Relaxed structures: Au2InGa2

One point defect at a time was put into Au2InGa2: In vacancy; B interstitial. The perfect cell has 30 atoms. Its lattice was held, and the atoms relaxed.

Au2InGa2 (P63/mmc), relaxed in PBEsol (GPAW):
{"group": "P6_3/mmc", "cell": {"a": 4.233, "c": 12.892}, "sites": [["Au", "4f", "1/3", "2/3", 0.6384], ["Ga", "4f", "1/3", "2/3", 0.0646], ["In", "2b", 0, 0, 0.25]]}

A neutral In vacancy in Au2InGa2 (P63/mmc), 30-atom cell, relaxed in r2SCAN (VASP):
{"group": "P-62m", "cell": {"a": 7.348, "c": 12.971}, "sites": [["Au", "6i", 0, 0.3341, 0.3859], ["Au", "6i", 0, 0.6677, 0.111], ["Ga", "6i", 0, 0.3252, 0.182], ["Ga", "6i", 0, 0.6663, 0.3131], ["In", "1b", 0, 0, 0.5], ["In", "2c", "1/3", "2/3", 0], ["In", "2d", "1/3", "2/3", 0.5]]}

A neutral In vacancy in Au2InGa2 (P63/mmc), 30-atom cell, relaxed in PBEsol (GPAW):
{"group": "P-62m", "cell": {"a": 7.332, "c": 12.892}, "sites": [["Au", "6i", 0, 0.3339, 0.387], ["Au", "6i", 0, 0.6673, 0.1104], ["Ga", "6i", 0, 0.326, 0.1815], ["Ga", "6i", 0, 0.6664, 0.3141], ["In", "1b", 0, 0, 0.5], ["In", "2c", "1/3", "2/3", 0], ["In", "2d", "1/3", "2/3", 0.5]]}

A neutral B interstitial in Au2InGa2 (P63/mmc), 30-atom cell, relaxed in r2SCAN (VASP):
{"group": "P31m", "cell": {"a": 7.348, "c": 12.971}, "sites": [["Au", "3c", 0, 0.3036, 0.8682], ["Au", "3c", 0, 0.3563, 0.6388], ["Au", "3c", 0, 0.6605, 0.1409], ["Au", "3c", 0, 0.6725, 0.3645], ["B", "1a", 0, 0, 0.8752], ["Ga", "3c", 0, 0.3258, 0.0723], ["Ga", "3c", 0, 0.3373, 0.4363], ["Ga", "3c", 0, 0.6427, 0.9406], ["Ga", "3c", 0, 0.6731, 0.5634], ["In", "1a", 0, 0, 0.2486], ["In", "1a", 0, 0, 0.6955], ["In", "2b", "1/3", "2/3", 0.2567], ["In", "2b", "1/3", "2/3", 0.7631]]}

A neutral B interstitial in Au2InGa2 (P63/mmc), 30-atom cell, relaxed in PBEsol (GPAW):
{"group": "P31m", "cell": {"a": 7.332, "c": 12.892}, "sites": [["Au", "3c", 0, 0.3034, 0.8662], ["Au", "3c", 0, 0.3554, 0.6399], ["Au", "3c", 0, 0.6587, 0.1415], ["Au", "3c", 0, 0.6728, 0.3637], ["B", "1a", 0, 0, 0.879], ["Ga", "3c", 0, 0.3233, 0.0723], ["Ga", "3c", 0, 0.3377, 0.4356], ["Ga", "3c", 0, 0.6417, 0.9397], ["Ga", "3c", 0, 0.674, 0.5644], ["In", "1a", 0, 0, 0.2482], ["In", "1a", 0, 0, 0.6983], ["In", "2b", "1/3", "2/3", 0.2567], ["In", "2b", "1/3", "2/3", 0.7626]]}
